Relaxed structures: RbIBr2

In RbIBr2, a fraction x of the Br atoms was replaced by Cl. Every composition used one cell of 8 atoms with 4 of these sites, and the atoms and the lattice relaxed.

RbIBr2 (R-3m), relaxed in SG4 (VASP):
{"group": "R-3m", "cell": {"a": 6.324, "c": 13.096}, "sites": [["Br", "6c", 0, 0, 0.2944], ["I", "3b", 0, 0, 0.5], ["Rb", "3a", 0, 0, 0]]}

RbIBr2 (R-3m), relaxed in r2SCAN+D3(BJ)-ATM (our DFT code):
{"group": "R-3m", "cell": {"a": 6.334, "c": 12.781}, "sites": [["Br", "6c", 0, 0, 0.2879], ["I", "3b", 0, 0, 0.5], ["Rb", "3a", 0, 0, 0]]}

RbIBr2 (R-3m), relaxed in WC (SIESTA):
{"group": "R-3m", "cell": {"a": 6.199, "c": 13.091}, "sites": [["Br", "6c", 0, 0, 0.2913], ["I", "3b", 0, 0, 0.5], ["Rb", "3a", 0, 0, 0]]}

Rb2I2Br3Cl (R3m), relaxed in PBEsol (our DFT code):
{"group": "R3m", "cell": {"a": 6.205, "c": 25.617}, "sites": [["Br", "3a", 0, 0, 0.352], ["Br", "3a", 0, 0, 0.6443], ["Br", "3a", 0, 0, 0.8546], ["Cl", "3a", 0, 0, 0.1472], ["I", "3a", 0, 0, 0.2473], ["I", "3a", 0, 0, 0.7496], ["Rb", "3a", 0, 0, 0.0049], ["Rb", "3a", 0, 0, 0.5001]]}

Rb2I2Br3Cl (R3m), relaxed in SG4 (VASP):
{"group": "R3m", "cell": {"a": 6.277, "c": 25.935}, "sites": [["Br", "3a", 0, 0, 0.3508], ["Br", "3a", 0, 0, 0.6456], ["Br", "3a", 0, 0, 0.853], ["Cl", "3a", 0, 0, 0.149], ["I", "3a", 0, 0, 0.2474], ["I", "3a", 0, 0, 0.7495], ["Rb", "3a", 0, 0, 0.004], ["Rb", "3a", 0, 0, 0.5008]]}

RbIBrCl (R3m), relaxed in r2SCAN (our DFT code):
{"group": "R3m", "cell": {"a": 6.297, "c": 12.639}, "sites": [["Br", "3a", 0, 0, 0.7073], ["Cl", "3a", 0, 0, 0.2899], ["I", "3a", 0, 0, 0.4945], ["Rb", "3a", 0, 0, 0.0083]]}

RbIBrCl (R3m), relaxed in PBEsol (our DFT code):
{"group": "R3m", "cell": {"a": 6.159, "c": 12.663}, "sites": [["Br", "3a", 0, 0, 0.7056], ["Cl", "3a", 0, 0, 0.2918], ["I", "3a", 0, 0, 0.4944], ["Rb", "3a", 0, 0, 0.0083]]}

RbIBrCl (R3m), relaxed in SG4 (VASP):
{"group": "R3m", "cell": {"a": 6.237, "c": 12.803}, "sites": [["Br", "3a", 0, 0, 0.2976], ["Cl", "3a", 0, 0, 0.7059], ["I", "3a", 0, 0, 0.5063], ["Rb", "3a", 0, 0, 0.9902]]}

RbIBrCl (R3m), relaxed in r2SCAN+D3(BJ)-ATM (our DFT code):
{"group": "R3m", "cell": {"a": 6.231, "c": 12.493}, "sites": [["Br", "3a", 0, 0, 0.7098], ["Cl", "3a", 0, 0, 0.2883], ["I", "3a", 0, 0, 0.495], ["Rb", "3a", 0, 0, 0.0069]]}

RbIBrCl (R3m), relaxed in WC (SIESTA):
{"group": "R3m", "cell": {"a": 6.102, "c": 12.84}, "sites": [["Br", "3a", 0, 0, 0.7065], ["Cl", "3a", 0, 0, 0.2931], ["I", "3a", 0, 0, 0.4954], ["Rb", "3a", 0, 0, 0.0051]]}

Rb2I2BrCl3 (R3m), relaxed in PBEsol (our DFT code):
{"group": "R3m", "cell": {"a": 6.089, "c": 25.097}, "sites": [["Br", "3a", 0, 0, 0.646], ["Cl", "3a", 0, 0, 0.1485], ["Cl", "3a", 0, 0, 0.3514], ["Cl", "3a", 0, 0, 0.8545], ["I", "3a", 0, 0, 0.2498], ["I", "3a", 0, 0, 0.7526], ["Rb", "3a", 0, 0, 0.0003], ["Rb", "3a", 0, 0, 0.4969]]}

Rb2I2BrCl3 (R3m), relaxed in SG4 (VASP):
{"group": "R3m", "cell": {"a": 6.168, "c": 25.361}, "sites": [["Br", "3a", 0, 0, 0.3529], ["Cl", "3a", 0, 0, 0.1469], ["Cl", "3a", 0, 0, 0.6497], ["Cl", "3a", 0, 0, 0.8499], ["I", "3a", 0, 0, 0.2474], ["I", "3a", 0, 0, 0.7499], ["Rb", "3a", 0, 0, 0.0004], ["Rb", "3a", 0, 0, 0.5029]]}

RbICl2 (R-3m), relaxed in SG4 (VASP):
{"group": "R-3m", "cell": {"a": 6.098, "c": 12.556}, "sites": [["Cl", "6c", 0, 0, 0.298], ["I", "3b", 0, 0, 0.5], ["Rb", "3a", 0, 0, 0]]}

RbICl2 (R-3m), relaxed in WC (SIESTA):
{"group": "R-3m", "cell": {"a": 5.972, "c": 12.592}, "sites": [["Cl", "6c", 0, 0, 0.2954], ["I", "3b", 0, 0, 0.5], ["Rb", "3a", 0, 0, 0]]}
